Relaxed structures: YSc2Al3N6

In YSc2Al3N6, every Y atom was replaced by Ga or In. Each began in the structure of YSc2Al3N6, and the atoms and the lattice relaxed within its symmetry.

YSc2Al3N6 (Amm2), unstable to distortion according to a learned potential, relaxed in PBEsol (VASP):
{"group": "Amm2", "cell": {"a": 4.439, "b": 4.471, "c": 12.763}, "sites": [["Al", "2a", 0, 0, 0.0025], ["Al", "2a", 0, 0, 0.3291], ["Al", "2b", 0.5, 0, 0.1666], ["N", "2a", 0, 0, 0.1665], ["N", "2a", 0, 0, 0.4908], ["N", "2a", 0, 0, 0.8426], ["N", "2b", 0.5, 0, 0.0122], ["N", "2b", 0.5, 0, 0.3181], ["N", "2b", 0.5, 0, 0.6725], ["Sc", "2a", 0, 0, 0.6694], ["Sc", "2b", 0.5, 0, "5/6"], ["Y", "2b", 0.5, 0, 0.4964]]}

InSc2Al3N6 (Amm2), relaxed in r2SCAN (VASP):
{"group": "Amm2", "cell": {"a": 4.378, "b": 4.401, "c": 12.726}, "sites": [["Al", "2a", 0, 0, 0.0012], ["Al", "2a", 0, 0, 0.33], ["Al", "2b", 0.5, 0, 0.1679], ["In", "2b", 0.5, 0, 0.4982], ["N", "2a", 0, 0, 0.1652], ["N", "2a", 0, 0, 0.488], ["N", "2a", 0, 0, 0.8431], ["N", "2b", 0.5, 0, 0.0127], ["N", "2b", 0.5, 0, 0.3203], ["N", "2b", 0.5, 0, 0.6711], ["Sc", "2a", 0, 0, 0.666], ["Sc", "2b", 0.5, 0, 0.8363]]}

InSc2Al3N6 (Amm2), relaxed in PBEsol (VASP):
{"group": "Amm2", "cell": {"a": 4.365, "b": 4.387, "c": 12.713}, "sites": [["Al", "2a", 0, 0, 0.0011], ["Al", "2a", 0, 0, 0.3297], ["Al", "2b", 0.5, 0, 0.168], ["In", "2b", 0.5, 0, 0.4984], ["N", "2a", 0, 0, 0.165], ["N", "2a", 0, 0, 0.4884], ["N", "2a", 0, 0, 0.8423], ["N", "2b", 0.5, 0, 0.0122], ["N", "2b", 0.5, 0, 0.3207], ["N", "2b", 0.5, 0, 0.6717], ["Sc", "2a", 0, 0, 0.6661], ["Sc", "2b", 0.5, 0, 0.8365]]}
